Relaxed structures: Ti4IrAu

Films of Ti4IrAu were cut with (110) or (101) faces. Each has the bulk's composition, and bare surfaces. The in-plane lattice was held at the bulk's, and all atoms relaxed.

The (110) surface of Ti4IrAu (P4/mmm), 8.6 Å film, relaxed in r2SCAN:
24
Lattice="10.5127 0 0 0 4.295 0 0 0 19.4138" pbc="T T F"
Ti 1.439 0 6.444
Ti 9.074 0 6.444
Au 5.256 0 6.581
Ir 0 2.148 6.61
Ti 3.467 2.148 6.601
Ti 7.045 2.148 6.601
Ir 0 0 8.621
Ti 3.349 0 8.589
Ti 7.163 0 8.589
Ti 1.609 2.148 8.61
Ti 8.904 2.148 8.61
Au 5.256 2.148 8.691
Au 5.256 0 10.723
Ti 1.609 0 10.803
Ti 8.904 0 10.803
Ir 0 2.148 10.793
Ti 3.349 2.148 10.825
Ti 7.163 2.148 10.825
Ir 0 0 12.804
Ti 3.467 0 12.813
Ti 7.045 0 12.813
Au 5.256 2.148 12.833
Ti 1.439 2.148 12.97
Ti 9.074 2.148 12.97

The (110) surface of Ti4IrAu (P4/mmm), 8.6 Å film, relaxed in PBEsol:
24
Lattice="10.3529 0 0 0 4.2766 0 0 0 19.4138" pbc="T T F"
Ti 1.438 0 6.463
Ti 8.915 0 6.463
Au 5.176 0 6.601
Ir 0 2.138 6.623
Ti 3.401 2.138 6.592
Ti 6.952 2.138 6.592
Ir 0 0 8.631
Ti 3.301 0 8.588
Ti 7.052 0 8.588
Ti 1.595 2.138 8.615
Ti 8.758 2.138 8.615
Au 5.176 2.138 8.705
Au 5.176 0 10.709
Ti 1.595 0 10.799
Ti 8.758 0 10.799
Ir 0 2.138 10.783
Ti 3.301 2.138 10.826
Ti 7.052 2.138 10.826
Ir 0 0 12.79
Ti 3.401 0 12.822
Ti 6.952 0 12.822
Au 5.176 2.138 12.812
Ti 1.438 2.138 12.951
Ti 8.915 2.138 12.951

The (101) surface of Ti4IrAu (P4/mmm), 11.6 Å film, relaxed in r2SCAN:
24
Lattice="10.9426 0 0 0 3.037 0 0 0 23.7167" pbc="T T F"
Ti 0.931 1.519 6.533
Ti 6.979 0 6.684
Au 4.684 1.519 7.418
Ir 10.208 0 7.549
Ti 2.398 0 8.323
Ti 8.196 1.519 8.502
Ti 5.973 0 9.393
Ti 0.284 1.519 9.417
Ir 9.229 0 10.44
Au 3.662 1.519 10.353
Ti 1.556 0 11.402
Ti 7.243 1.519 11.378
Ti 5.091 0 12.315
Ti 10.346 1.519 12.338
Ir 8.36 0 13.277
Au 2.984 1.519 13.364
Ti 0.674 0 14.323
Ti 6.362 1.519 14.3
Ti 9.392 1.519 15.215
Ti 4.248 0 15.394
Ir 7.381 0 16.168
Au 1.962 1.519 16.298
Ti 10.61 0 17.033
Ti 5.716 1.519 17.184

The (101) surface of Ti4IrAu (P4/mmm), 11.6 Å film, relaxed in PBEsol:
24
Lattice="10.7855 0 0 0 3.024 0 0 0 23.7167" pbc="T T F"
Ti 0.966 1.512 6.56
Ti 6.937 0 6.706
Au 4.649 1.512 7.428
Ir 10.086 0 7.574
Ti 2.393 0 8.332
Ti 8.093 1.512 8.528
Ti 5.895 0 9.399
Ti 0.318 1.512 9.434
Au 3.608 1.512 10.362
Ir 9.114 0 10.452
Ti 1.534 0 11.415
Ti 7.133 1.512 11.373
Ti 5.017 0 12.302
Ti 10.204 1.512 12.343
Ir 8.222 0 13.265
Au 2.942 1.512 13.354
Ti 0.656 0 14.318
Ti 6.233 1.512 14.282
Ti 9.243 1.512 15.189
Ti 4.157 0 15.385
Ir 7.25 0 16.143
Au 1.902 1.512 16.289
Ti 10.4 0 17.01
Ti 5.585 1.512 17.157
